Computed properties of Sr2Sc2Ag2TeSe5 (Cm)

This crystal was built from SrScAgTe3 (P21/m) by relaxing it anew from a structure of space group Cmcm, then replacing 83.3% of the Te by Se in an ordered pattern.

Structure relaxed by r2SCAN in the program VASP. Also run on that structure: the hybrid HSE06 (VASP). Relaxed separately: PBEsol (VASP).

Computing times, on virtual CPUs of a shared Intel Xeon server
Method | k-points | One run
r2SCAN (VASP) | 6×6×2 | 3.7 min on 8 CPUs
PBEsol (VASP) | 6×6×2 | 4.4 min on 2 CPUs
r2SCAN+rVV10 (VASP) | 6×6×2 | 11 min on 4 CPUs
r2SCANh (VASP) | 4×4×1 | 10 min on 16 CPUs
HSE06 (VASP) | 4×4×1 | 11 min on 16 CPUs
One run is the wall time to compute the 12-atom cell from scratch, at fixed geometry with those k-points, plus any analysis of its bands, orbitals and charges, which differs between methods.

Spin-orbit coupling is left out of the properties listed below, though the crystal holds Te. Optical values are for the mean permittivity over polarisations, from direct transitions, broadened by 0.1 eV or more, and lack excitons, local fields and phonons. They have a k-mesh of their own (8×8×4), which can leave them a few per cent off. For HSE06 they come from the transitions of r2SCAN, all moved by the difference between the direct gaps, which can jump by a few tenths of an eV where that gap changes its k-point or its bands. The onset of absorption is not the band gap. In tests on known crystals, it was typically 23% too low in PBEsol and 8% too low in r2SCAN, but 9% too high with the hybrid HSE06. In tests on transparent crystals, the index at 589 nm was typically 11% too high in PBEsol and 6% too high in r2SCAN, and 3 or 4% off with the hybrid HSE06.

Band gap (eV): r2SCAN gives 1.27, HSE06 gives 1.83, PBEsol gives 0.59
Formation energy (eV/atom): r2SCAN gives −1.552, PBEsol gives −1.354
Volume per atom (Å³): r2SCAN gives 25.71, PBEsol gives 23.91
Onset of strong absorption (10 per μm), in eV: r2SCAN gives 2.30, HSE06 gives 2.83, PBEsol gives 1.83
Reflectance at 589 nm (%): r2SCAN gives 29.5, HSE06 gives 25.3, PBEsol gives 37.0

In r2SCAN the gap is indirect; the valence edge is mainly Se p, Te p and Ag d; the conduction edge is mainly Sc d.

At 0 K, the machine-learned potential PET-OMat-S+D3(BJ) finds no imaginary vibration in a supercell of 48 atoms.

The crystal is monoclinic (Cm). Its primitive cell in POSCAR format:
Sr2Sc2Ag2TeSe5
1.0
2.0385 -6.9049 -0.3274
2.0385 6.9049 0.3274
0 0.502 10.9817
Sc Sr Ag Se Te
2 2 2 5 1
Direct
0.9732 0.0268 0.0238
0.0075 0.9925 0.5073
0.2407 0.7593 0.2843
0.7651 0.2349 0.7155
0.5245 0.4755 0.25
0.4876 0.5124 0.7721
0.9036 0.0964 0.2426
0.0985 0.9015 0.7271
0.3582 0.6418 0.9266
0.3772 0.6228 0.5431
0.6345 0.3655 0.4534
0.6295 0.3705 0.0541